Relaxed structures: InSe

In InSe, every In atom was replaced by Al or Ga. Each began in the structure of InSe, and the atoms and the lattice relaxed within its symmetry.

InSe (R3m), relaxed in vdW-DF-C09 (SIESTA):
{"group": "R3m", "cell": {"a": 4.046, "c": 24.607}, "sites": [["In", "3a", 0, 0, 0.1109], ["In", "3a", 0, 0, 0.9975], ["Se", "3a", 0, 0, 0.278], ["Se", "3a", 0, 0, 0.4971]]}

AlSe (R3m), relaxed in r2SCAN+D3(BJ) (VASP):
{"group": "R3m", "cell": {"a": 3.74, "c": 24.626}, "sites": [["Al", "3a", 0, 0, 0.8936], ["Al", "3a", 0, 0, 0.998], ["Se", "3a", 0, 0, 0.5139], ["Se", "3a", 0, 0, 0.7109]]}

AlSe (R3m), relaxed in rev-vdW-DF2 (VASP):
{"group": "R3m", "cell": {"a": 3.763, "c": 24.543}, "sites": [["Al", "3a", 0, 0, 0.0017], ["Al", "3a", 0, 0, 0.1068], ["Se", "3a", 0, 0, 0.2874], ["Se", "3a", 0, 0, 0.4878]]}

AlSe (R3m), relaxed in r2SCAN+rVV10 (VASP):
{"group": "R3m", "cell": {"a": 3.746, "c": 24.674}, "sites": [["Al", "3a", 0, 0, 0.002], ["Al", "3a", 0, 0, 0.1065], ["Se", "3a", 0, 0, 0.289], ["Se", "3a", 0, 0, 0.4861]]}

AlSe (R3m), relaxed in vdW-DF-C09 (SIESTA):
{"group": "R3m", "cell": {"a": 3.748, "c": 24.351}, "sites": [["Al", "3a", 0, 0, 0.8927], ["Al", "3a", 0, 0, 0.9988], ["Se", "3a", 0, 0, 0.5106], ["Se", "3a", 0, 0, 0.7143]]}

GaSe (R3m), relaxed in vdW-DF-C09 (SIESTA):
{"group": "R3m", "cell": {"a": 3.783, "c": 23.623}, "sites": [["Ga", "3a", 0, 0, 0.0025], ["Ga", "3a", 0, 0, 0.1059], ["Se", "3a", 0, 0, 0.2853], ["Se", "3a", 0, 0, 0.4899]]}
